Relaxed structures: SrAg2Si2

Films of SrAg2Si2 with (100) faces were cut to different thicknesses. Each has the bulk's composition, and bare surfaces. The in-plane lattice was held at the bulk's, and all atoms relaxed.

The (100) surface of SrAg2Si2 (I4/mmm), 4.3 Å film, relaxed in LDA (VASP):
10
Lattice="10.2831 0 0 0 4.3016 0 0 0 15.1509" pbc="T T F"
Si 1.156 2.151 6.462
Sr 5.142 2.151 6.477
Si 9.127 2.151 6.462
Ag 2.377 0 6.691
Ag 7.906 0 6.691
Ag 2.765 2.151 8.46
Ag 7.518 2.151 8.46
Sr 0 0 8.674
Si 3.986 0 8.689
Si 6.297 0 8.689

The (100) surface of SrAg2Si2 (I4/mmm), 6.5 Å film, relaxed in LDA (VASP):
15
Lattice="10.2831 0 0 0 4.3016 0 0 0 17.3019" pbc="T T F"
Si 1.146 2.151 6.372
Si 9.138 2.151 6.372
Sr 5.142 2.151 6.565
Ag 2.385 0 6.668
Ag 7.898 0 6.668
Sr 0 0 8.651
Si 3.964 0 8.651
Si 6.319 0 8.651
Ag 2.586 2.151 8.651
Ag 7.697 2.151 8.651
Ag 2.385 0 10.634
Ag 7.898 0 10.634
Sr 5.142 2.151 10.737
Si 1.146 2.151 10.93
Si 9.138 2.151 10.93

The (100) surface of SrAg2Si2 (I4/mmm), 8.6 Å film, relaxed in LDA (VASP):
20
Lattice="10.2831 0 0 0 4.3016 0 0 0 19.4528" pbc="T T F"
Si 1.155 2.151 6.42
Si 9.128 2.151 6.42
Sr 5.142 2.151 6.529
Ag 2.387 0 6.64
Ag 7.896 0 6.64
Si 3.97 0 8.589
Si 6.313 0 8.589
Sr 0 0 8.702
Ag 2.551 2.151 8.679
Ag 7.732 2.151 8.679
Ag 2.591 0 10.774
Ag 7.692 0 10.774
Sr 5.142 2.151 10.751
Si 1.172 2.151 10.864
Si 9.111 2.151 10.864
Ag 2.755 2.151 12.813
Ag 7.529 2.151 12.813
Sr 0 0 12.924
Si 3.986 0 13.032
Si 6.297 0 13.032
